Relaxed structures: ScS

The amount of Ti in strained ScS was varied, by putting it in place of one Sc atom in cells of 32, 16 and 8 atoms. In each cell the atoms and the lattice normal to the strained plane relaxed.

ScS (R-3m), under +3% of biaxial strain in the (111) plane, relaxed in PBE (Quantum ESPRESSO):
{"group": "R-3m", "cell": {"a": 3.803, "c": 8.752}, "sites": [["S", "3a", 0, 0, 0], ["Sc", "3b", 0, 0, 0.5]]}

Ti substituting for Sc in ScS (R-3m), under +3% of biaxial strain in the (111) plane, 6.25% Ti, relaxed in PBE (Quantum ESPRESSO):
{"group": "R-3m", "cell": {"a": 15.212, "c": 8.704}, "sites": [["S", "3a", 0, 0, 0], ["S", "9e", 0, 0.5, 0], ["S", "18f", 0, 0.2493, 0], ["S", "18h", 0.0825, 0.1651, 0.6637], ["Sc", "9d", 0, 0.5, 0.5], ["Sc", "18g", 0, 0.249, 0.5], ["Sc", "18h", 0.0824, 0.1648, 0.1707], ["Ti", "3b", 0, 0, 0.5]]}

Ti substituting for Sc in ScS (R-3m), under +3% of biaxial strain in the (111) plane, 12.5% Ti, relaxed in PBE (Quantum ESPRESSO):
16
Lattice="-3.803 2.2163 5.7995 0 -4.3707 5.7758 3.803 2.2163 5.7995" pbc="T T T"
S -0.011 -2.171 2.905
S -1.853 1.059 2.93
S 1.83 1.057 2.935
Ti -0.034 0.246 4.611
S 1.855 -1.079 5.745
S -1.881 -1.085 5.752
S 3.792 2.2 5.798
Sc -0.016 -2.133 7.22
Sc -1.817 1.113 7.16
Sc 1.796 1.117 7.165
S -0.011 0.019 8.695
Sc 0.003 2.201 10.142
Sc -1.84 -1.12 10.168
Sc 1.82 -1.112 10.171
S -0.01 -2.073 11.629
Sc -0.007 0.033 13.007

Ti substituting for Sc in ScS (R-3m), under +3% of biaxial strain in the (111) plane, 25% Ti, spin-polarized, relaxed in PBE (Quantum ESPRESSO):
8
Lattice="-0.0013 -4.3921 -2.868 -3.8017 -2.1949 2.8644 -3.8043 2.1949 -2.868" pbc="T T T"
Sc -5.618 -3.271 -4.243
S -1.899 -1.124 -2.798
Ti -3.998 -2.336 -1.564
Sc -5.64 -5.44 -1.439
Sc -7.508 -2.206 -1.439
S -1.914 -3.22 -0.054
S -3.721 -0.089 -0.054
S -7.553 0.003 -0.01
